Relaxed structures: MgLaRh4

In MgLaRh4, every La atom was replaced by Sc, Sr or Y. Each began in the structure of MgLaRh4, and the atoms and the lattice relaxed within its symmetry.

MgLaRh4 (F-43m), relaxed in TM (VASP):
{"group": "F-43m", "cell": {"a": 7.481}, "sites": [["La", "4a", 0, 0, 0], ["Mg", "4c", 0.25, 0.25, 0.25], ["Rh", "16e", 0.1244, 0.1244, 0.6244]]}

MgLaRh4 (F-43m), relaxed in r2SCAN+rVV10 (VASP):
{"group": "F-43m", "cell": {"a": 7.478}, "sites": [["La", "4a", 0, 0, 0], ["Mg", "4c", 0.25, 0.25, 0.25], ["Rh", "16e", 0.1244, 0.1244, 0.6244]]}

MgScRh4 (F-43m), relaxed in TM (VASP):
{"group": "F-43m", "cell": {"a": 7.268}, "sites": [["Mg", "4c", 0.25, 0.25, 0.25], ["Rh", "16e", 0.1248, 0.1248, 0.6248], ["Sc", "4a", 0, 0, 0]]}

MgScRh4 (F-43m), relaxed in r2SCAN+rVV10 (VASP):
{"group": "F-43m", "cell": {"a": 7.253}, "sites": [["Mg", "4c", 0.25, 0.25, 0.25], ["Rh", "16e", 0.1248, 0.1248, 0.6248], ["Sc", "4a", 0, 0, 0]]}

MgSrRh4 (F-43m), relaxed in TM (VASP):
{"group": "F-43m", "cell": {"a": 7.479}, "sites": [["Mg", "4c", 0.25, 0.25, 0.25], ["Rh", "16e", 0.1244, 0.1244, 0.6244], ["Sr", "4a", 0, 0, 0]]}

MgSrRh4 (F-43m), relaxed in r2SCAN+rVV10 (VASP):
{"group": "F-43m", "cell": {"a": 7.469}, "sites": [["Mg", "4c", 0.25, 0.25, 0.25], ["Rh", "16e", 0.1244, 0.1244, 0.6244], ["Sr", "4a", 0, 0, 0]]}

MgYRh4 (F-43m), relaxed in PBEsol (our DFT code):
{"group": "F-43m", "cell": {"a": 7.337}, "sites": [["Mg", "4c", 0.25, 0.25, 0.25], ["Rh", "16e", 0.1246, 0.1246, 0.6246], ["Y", "4a", 0, 0, 0]]}

MgYRh4 (F-43m), relaxed in TM (VASP):
{"group": "F-43m", "cell": {"a": 7.374}, "sites": [["Mg", "4c", 0.25, 0.25, 0.25], ["Rh", "16e", 0.1246, 0.1246, 0.6246], ["Y", "4a", 0, 0, 0]]}

MgYRh4 (F-43m), relaxed in r2SCAN+rVV10 (VASP):
{"group": "F-43m", "cell": {"a": 7.364}, "sites": [["Mg", "4c", 0.25, 0.25, 0.25], ["Rh", "16e", 0.1245, 0.1245, 0.6245], ["Y", "4a", 0, 0, 0]]}

MgScRh4 (F-43m), held on the lattice of MgLaRh4, relaxed in r2SCAN (our DFT code):
{"group": "F-43m", "cell": {"a": 7.497}, "sites": [["Mg", "4c", 0.25, 0.25, 0.25], ["Rh", "16e", 0.1248, 0.1248, 0.6248], ["Sc", "4a", 0, 0, 0]]}

MgScRh4 (F-43m), held on the lattice of MgLaRh4, relaxed in PBEsol (our DFT code):
{"group": "F-43m", "cell": {"a": 7.444}, "sites": [["Mg", "4c", 0.25, 0.25, 0.25], ["Rh", "16e", 0.1249, 0.1249, 0.6249], ["Sc", "4a", 0, 0, 0]]}

MgScRh4 (F-43m), held on the lattice of MgLaRh4, relaxed in TM (VASP):
{"group": "F-43m", "cell": {"a": 7.481}, "sites": [["Mg", "4c", 0.25, 0.25, 0.25], ["Rh", "16e", 0.1249, 0.1249, 0.6249], ["Sc", "4a", 0, 0, 0]]}

MgScRh4 (F-43m), held on the lattice of MgLaRh4, relaxed in r2SCAN+rVV10 (VASP):
{"group": "F-43m", "cell": {"a": 7.478}, "sites": [["Mg", "4c", 0.25, 0.25, 0.25], ["Rh", "16e", 0.1248, 0.1248, 0.6248], ["Sc", "4a", 0, 0, 0]]}
